Crystal record: FeNi5B4 (C2/m)

FeNi5B4 was modelled from Fe3B2 (Immm) by replacing 83.3% of the Fe by Ni in an ordered pattern.

How was it computed?
PBEsol: plane-wave DFT (VASP), gave the structure
MACE-MPA-0: machine-learned potential, relaxed for itself
r2SCAN: meta-GGA DFT (VASP), at the PBEsol geometry

Computing times, on virtual CPUs of a shared AMD EPYC server
Method | k-points | One run
PBEsol (VASP) | 8×8×6 | not given
r2SCAN (VASP) | 8×8×6 | not given
MACE-MPA-0 | n/a | under 1 s on 1 CPU
PBEsol+DMFT (w2dynamics) | 8×8×8 | 20 min on 8 CPUs
One run is the wall time to compute the 10-atom cell from scratch, at fixed geometry with those k-points, plus any analysis of its bands, orbitals and charges, which differs between methods. DMFT's k-points and times are for primitive cells, which can have fewer atoms, and one run covers its bands and all the iterations of its loop.

A machine-learned potential finds that this structure, once disturbed, distorts and gains at least 12 meV per atom. The density of states is a broadened average over interpolated bands, and can be 20% or more from the value at the Fermi level itself. The spins were started parallel, and another order may lie lower.

Where are the atoms?
Monoclinic, C2/m (No. 12), with a = 5.378 Å, b = 6.184 Å, c = 5.372 Å, β = 109.7°
B 4i (0.399, 0, 0.101), 4i (0.101, 0, 0.399)
Ni 2a (0, 0, 0), 8j (0.249, 0.305, 0.251)
Fe 2d (0, 1/2, 1/2)

What is known of its stability?
At 0 K, MACE-MPA-0 finds it unstable, with imaginary vibration at the zone centre (down to 81i cm⁻¹).

What does the calculation predict?
Property | Method and value
Formation energy (eV/atom) | PBEsol gives −0.235, MACE-MPA-0 gives −0.183
Spin moment per atom (μB) | PBEsol gives 0.18, r2SCAN gives 0.24
Volume per atom (Å³) | PBEsol gives 8.41, MACE-MPA-0 gives 8.70
Bulk modulus (GPa) | MACE-MPA-0 gives 239
Density of states within 0.4 eV of E_F (states/eV per atom) | PBEsol gives 0.54, r2SCAN gives 0.43

It has no band gap in PBEsol, and the states at the Fermi level are mainly Ni d and Fe d. Dynamical mean-field theory (PBEsol+DMFT in w2dynamics; U = 6.6 eV and J = 0.82 eV on Fe d; U = 8.5 eV and J = 0.93 eV on Ni d) describes the paramagnet at 600 K. Such results depend on U and J. The paramagnet is a metal whose quasiparticles are damped, so its mass enhancement is rough. It has a mass enhancement of 2.2 and unscreened d moments of up to 1.2 μB.